CoCu2 (P-3m1)

The starting structure is that of Cu (Fm-3m), with 1/3 of the Cu replaced by Co in one ordered arrangement.

Method
The geometry is from PBE (VASP, 500 eV cutoff) under symmetry constraints. Values from the machine-learned potential PET-OMat-S follow a separate relaxation.

Computing times, on virtual CPUs of a shared server
Method | k-points | One run
PBE (VASP) | 17×17×6 | 2.8 min on 1 CPU
PET-OMat-S | n/a | under 1 s on 1 CPU
One run is the wall time to compute the 3-atom cell from scratch, at fixed geometry with those k-points, plus any analysis of its bands, orbitals and charges, which differs between methods.

The density of states is a broadened average over interpolated bands, and can be 20% or more from the value at the Fermi level itself. The Fermi velocity is from interpolated bands, which at times puts it 10 to 20% too low. Bulk CoCu2 was computed with parallel spins. At its relaxed geometry under PBE, the lower of two antiparallel starts ends within 15 meV per magnetic atom, so the true order is left open.

Structure
data_CoCu2
_symmetry_space_group_name_H-M 'P-3m1'
_symmetry_Int_Tables_number 164
_cell_length_a 2.52
_cell_length_b 2.52
_cell_length_c 6.334
_cell_angle_alpha 90
_cell_angle_beta 90
_cell_angle_gamma 120
loop_
_atom_site_label
_atom_site_fract_x
_atom_site_fract_y
_atom_site_fract_z
Co1 0 0 0.5
Cu1 0.6667 0.3333 0.1684

Properties
Property | PBE | PET-OMat-S
Formation energy (eV/atom) | 0.100 | 0.097
Spin moment per atom (μB) | 0.52 | n/a
Volume per atom (Å³) | 11.61 | 11.46
Bulk modulus (GPa) | n/a | 157
Density of states at E_F (states/eV per atom) | 0.76 | n/a
Highest phonon at Γ (cm⁻¹) | 236 | 244
Mean Fermi velocity (10⁵ m/s) | 4.1 | n/a

It has no band gap in PBE, and the states at the Fermi level are mainly Co d.

Stability
At 0 K, PBE finds no imaginary vibration at the zone centre. In PBE it is unstable against its elements.